Relaxed structures: CdHgTe2

One point defect at a time was put into CdHgTe2: Cd vacancy; Hg-on-Te antisite (next to 1 Cd and 3 Hg); Cd-on-Hg antisite. The perfect cell has 28 atoms. Its lattice was held, and the atoms relaxed.

A neutral Cd vacancy in CdHgTe2 (R3m), 28-atom cell, spin-polarized, relaxed in PBE (Quantum ESPRESSO):
{"group": "R3", "cell": {"a": 12.445, "c": 22.996}, "sites": [["Cd", "9b", 0.057, 0.8125, 0.6643], ["Cd", "9b", 0.1358, 0.4223, 0.998], ["Hg", "3a", 0, 0, 0.4989], ["Hg", "9b", 0.038, 0.8162, 0.1666], ["Hg", "9b", 0.1392, 0.4257, 0.5064], ["Te", "3a", 0, 0, 0.1117], ["Te", "3a", 0, 0, 0.6245], ["Te", "9b", 0.047, 0.8102, 0.7911], ["Te", "9b", 0.047, 0.8084, 0.2919], ["Te", "9b", 0.1428, 0.4256, 0.1248], ["Te", "9b", 0.1563, 0.4467, 0.6287]]}

A neutral Hg-on-Te antisite (next to 1 Cd and 3 Hg) in CdHgTe2 (R3m), 28-atom cell, relaxed in PBE (Quantum ESPRESSO):
{"group": "R3", "cell": {"a": 12.445, "c": 22.996}, "sites": [["Cd", "3a", 0, 0, 0.9799], ["Cd", "9b", 0.0424, 0.8077, 0.6679], ["Cd", "9b", 0.1463, 0.4313, 0.0011], ["Hg", "3a", 0, 0, 0.1322], ["Hg", "3a", 0, 0, 0.5004], ["Hg", "9b", 0.0483, 0.8056, 0.1651], ["Hg", "9b", 0.1448, 0.4265, 0.4999], ["Te", "3a", 0, 0, 0.6254], ["Te", "9b", 0.0486, 0.8112, 0.2924], ["Te", "9b", 0.0498, 0.8138, 0.7921], ["Te", "9b", 0.1398, 0.4234, 0.6268], ["Te", "9b", 0.1418, 0.4302, 0.1252]]}

A neutral Cd-on-Hg antisite in CdHgTe2 (R3m), 28-atom cell, relaxed in PBE (Quantum ESPRESSO):
{"group": "R3", "cell": {"a": 12.445, "c": 22.996}, "sites": [["Cd", "3a", 0, 0, 0.2145], ["Cd", "3a", 0, 0, 0.7141], ["Cd", "9b", 0.0477, 0.8097, 0.3807], ["Cd", "9b", 0.143, 0.4287, 0.7142], ["Hg", "9b", 0.0476, 0.8094, 0.8809], ["Hg", "9b", 0.143, 0.4282, 0.2143], ["Te", "3a", 0, 0, 0.3394], ["Te", "3a", 0, 0, 0.8391], ["Te", "9b", 0.0476, 0.8095, 0.0064], ["Te", "9b", 0.048, 0.81, 0.5056], ["Te", "9b", 0.1427, 0.4286, 0.3398], ["Te", "9b", 0.1437, 0.4296, 0.8391]]}
